Monoclinic Ga4Al from first principles

Ga4Al was built from Zn4Al (C2/m) by replacing Zn by Ga.

Method
We optimised the atoms and lattice with plane-wave PBEsol, keeping the symmetry. For comparison we relaxed it with the hybrid HSE06.

Computing times, on virtual CPUs of a shared Intel Xeon server
Method | k-points | One run
PBEsol | 11×11×8 | 82 s on 1 CPU
r2SCAN | 11×11×8 | 87 s on 1 CPU
HSE06 | 9×9×7 | 73 s on 6 CPUs
One run is the wall time to compute the 5-atom cell from scratch, at fixed geometry with those k-points, plus any analysis of its bands, orbitals and charges, which differs between methods.

The plasma energy is the unscreened one, from the bands' slopes on the Fermi surface, which was sampled on a fine grid of its own, and not on the k-mesh. It is not the plasmon's energy, which is shifted by transitions between bands. Among metals that have been measured, Drude fits to optical data mostly come within 10% of such values for simple and noble metals. They are up to about 40% lower for transition metals and their compounds, and lower still for strongly correlated ones. The mean over directions is a root mean square. The product ρλ of resistivity and mean free path follows from the Fermi surface alone, which was sampled on a fine grid of its own, and not on the k-mesh. It assumes one mean free path λ for all electrons, and gives neither ρ nor λ by itself. The smaller it is, the less resistivity a thin film's or wire's surfaces add. As a guide to real films it is rough: among metals that have been measured, fits to resistivity against thickness match it for some, and are larger for most, at times tenfold. The mean over directions is a harmonic one. HSE06 tends to make a metal's bands too wide and its moments too large, so a GGA is often nearer to measurement.

Properties
Property | Method and value
Formation energy (eV/atom) | PBEsol gives 0.022, HSE06 gives 0.067
Volume per atom (Å³) | PBEsol gives 17.34, HSE06 gives 17.88
Drude plasma energy (mean over directions), in eV | PBEsol gives 11.51
Resistivity times mean free path, ρλ (mean over directions), in 10⁻¹⁶ Ω m² | PBEsol gives 5.73

It has no band gap in PBEsol, and the states at the Fermi level are mainly Ga p and Ga s. It has none in HSE06 either.

Stability
At 0 K, PBEsol finds it unstable against strain. In PBEsol it is unstable against its elements.

Structure
The crystal is monoclinic (C2/m). Its primitive cell in JSON:
{"lattice_angstrom": [[4.4676, -2.0943, -0.2861], [4.4676, 2.0943, -0.2861], [-4.2148, 0.0, 4.9022]], "species": ["Al", "Ga", "Ga", "Ga", "Ga"], "fractional": [[0.0, 0.0, 0.0], [0.2003, 0.2003, 0.8046], [0.7997, 0.7997, 0.1954], [0.397, 0.397, 0.5981], [0.603, 0.603, 0.4019]]}